Relaxed structures: TiHfSiN

In TiHfSiN, every Ti atom was replaced by V, Zr or Mo. Each began in the structure of TiHfSiN, and the atoms and the lattice relaxed within its symmetry.

VHfSiN (R3m), held on the lattice of TiHfSiN, relaxed in PBEsol (VASP):
{"group": "R3m", "cell": {"a": 3.075, "c": 19.805}, "sites": [["Hf", "3a", 0, 0, 0.0251], ["N", "3a", 0, 0, 0.7578], ["Si", "3a", 0, 0, 0.2427], ["V", "3a", 0, 0, 0.4744]]}
